Relaxed structures: Bi2GeO5

In Bi2GeO5, a fraction x of the Bi atoms was replaced by Sb. Every composition used one cell of 16 atoms with 4 of these sites, and the atoms and the lattice relaxed.

Bi3SbGe2O10 (P1), relaxed in PBEsol (VASP):
16
Lattice="7.8769 -2.777 -0.0051 7.8481 2.6958 0.0198 0.0052 0.0244 5.3224" pbc="T T T"
Bi 5.244 1.488 0.039
Sb 10.709 1.359 0.065
Ge 7.879 -1.019 0.174
O 6.369 -1.855 0.435
O 9.413 -1.739 0.525
O 7.663 0.512 1.103
O 3.907 -0.099 1.435
O 11.802 -0.052 1.438
Bi 10.416 -1.655 2.658
Bi 5.254 -1.515 2.691
Ge 7.842 1.02 2.816
O 9.371 1.786 3.056
O 6.314 1.785 3.178
O 7.895 -0.537 3.743
O 3.938 -0.024 4.141
O 11.814 0.041 4.161

BiSbGeO5 (Cm), relaxed in PBEsol (VASP):
{"group": "Cm", "cell": {"a": 5.419, "b": 15.661, "c": 5.383, "beta": 91.38}, "sites": [["Bi", "4b", 0.275, 0.3338, 0.0148], ["Ge", "2a", 0.1906, 0.5, 0.4651], ["Ge", "2a", 0.3129, 0, 0.9545], ["O", "2a", 0.0951, 0.5, 0.7814], ["O", "2a", 0.4202, 0, 0.2698], ["O", "4b", 0.035, 0.2425, 0.2333], ["O", "4b", 0.1601, 0.0962, 0.9], ["O", "4b", 0.346, 0.4041, 0.4123], ["O", "4b", 0.4718, 0.2565, 0.7223], ["Sb", "4b", 0.2026, 0.1688, 0.5191]]}

BiSb3Ge2O10 (P1), relaxed in r2SCAN (VASP):
16
Lattice="8.1652 -2.6257 0.2867 8.1517 2.5845 0.2929 0.2021 0.0043 5.4884" pbc="T T T"
Ge 8.151 -1.049 0.503
O 9.697 -1.804 0.61
O 6.799 -2.066 0.946
O 3.781 -0.142 1.321
O 7.995 0.357 1.601
O 12.69 -0.41 2.313
Sb 5.69 -1.655 2.925
Sb 10.956 -1.601 2.904
Ge 8.271 0.992 3.226
O 9.819 1.748 3.401
O 6.898 2.03 3.618
O 3.879 0.255 4.127
O 8.031 -0.34 4.389
O 12.801 0.398 4.974
Sb 11.041 1.586 5.626
Bi 5.638 1.409 5.652

BiSb3Ge2O10 (P1), relaxed in PBEsol (VASP):
16
Lattice="7.8978 -2.6669 0.1469 7.8983 2.6691 0.168 0.1082 0.0205 5.4452" pbc="T T T"
Ge 7.893 -1.009 0.396
O 9.467 -1.723 0.533
O 6.542 -2.037 0.818
O 3.766 -0.174 1.337
O 7.676 0.442 1.44
O 12.144 -0.33 1.988
Sb 5.398 -1.634 2.749
Sb 10.57 -1.612 2.691
Ge 7.953 1.031 3.093
O 9.529 1.746 3.282
O 6.592 2.078 3.483
O 3.794 0.263 4.097
O 7.68 -0.347 4.205
O 12.2 0.393 4.65
Sb 10.65 1.627 5.425
Bi 5.375 1.465 5.49

Sb2GeO5 (Cmc21), relaxed in r2SCAN (VASP):
{"group": "Cmc2_1", "cell": {"a": 16.411, "b": 5.132, "c": 5.385}, "sites": [["Ge", "4a", 0, 0.2985, 0.0373], ["O", "4a", 0, 0.4218, 0.7318], ["O", "8b", 0.0884, 0.1193, 0.0975], ["O", "8b", 0.2243, 0.0727, 0.7814], ["Sb", "8b", 0.1637, 0.201, 0.468]]}

Sb2GeO5 (Cmc21), relaxed in PBEsol (VASP):
{"group": "Cmc2_1", "cell": {"a": 15.903, "b": 5.248, "c": 5.366}, "sites": [["Ge", "4a", 0, 0.3062, 0.0422], ["O", "4a", 0, 0.4123, 0.7286], ["O", "8b", 0.0927, 0.1359, 0.1005], ["O", "8b", 0.2328, 0.0594, 0.778], ["Sb", "8b", 0.166, 0.2068, 0.4675]]}
